Computed properties of PbPO2Br (I4mm)

PbPO2Br was built from PbBiO2Br (I4mm) by replacing Bi by P.

We optimised the atoms and lattice with plane-wave r2SCAN in VASP, keeping the symmetry. We then ran the hybrid HSE06 (VASP) on the result. For comparison we relaxed it with PBEsol (VASP).

Computing times, on virtual CPUs of a shared Intel Xeon server
Method | k-points | One run
r2SCAN (VASP) | 7×7×7 | 70 s on 1 CPU
PBEsol (VASP) | 7×7×7 | 31 s on 1 CPU
SCAN (VASP) | 7×7×7 | 90 s on 1 CPU
TASK (VASP) | 7×7×7 | 58 s on 1 CPU
HSE06 (VASP) | 4×4×4 | 3.8 min on 2 CPUs
HSE12s (VASP) | 4×4×4 | 4.3 min on 2 CPUs
One run is the wall time to compute the 5-atom cell from scratch, at fixed geometry with those k-points, plus any analysis of its bands, orbitals and charges, which differs between methods.

A machine-learned potential finds that this structure, once disturbed, distorts and gains at least 448 meV per atom. Spin-orbit coupling is left out of the properties listed below, though the crystal holds Pb. The formation energy's elemental references include the Br2 molecule and orthorhombic P.

Property | r2SCAN | HSE06 | PBEsol
Band gap (eV) | 0.96 | 1.46 | 0.72
Formation energy (eV/atom) | −0.976 | n/a | −0.985
Volume per atom (Å³) | 17.64 | n/a | 17.02
Harmonic-mean electron mass (m_e) | 0.604 | n/a | 0.527
Harmonic-mean hole mass (m_e) | 0.83 | n/a | 0.79
Mean electronic permittivity | n/a | n/a | 9.30

In r2SCAN the gap is indirect; the valence edge is mainly O p and Br p; the conduction edge is mainly P p. TASK in the program VASP disagrees on the harmonic-mean electron mass, giving 0.770 m_e.

At 0 K, PBEsol finds it unstable, with imaginary vibration at the zone centre (down to 530i cm⁻¹).

data_PbPO2Br
_symmetry_space_group_name_H-M 'I4mm'
_symmetry_Int_Tables_number 107
_cell_length_a 3.597
_cell_length_b 3.597
_cell_length_c 13.633
_cell_angle_alpha 90
_cell_angle_beta 90
_cell_angle_gamma 90
loop_
_atom_site_label
_atom_site_fract_x
_atom_site_fract_y
_atom_site_fract_z
O1 0 0.5 0.1156
Br1 0 0 0.3568
Pb1 0 0 0.9883
P1 0 0 0.6629

P has 4 O at 1.91 Å; Pb has 4 Br at 3.11 and 4 O at 2.50 Å.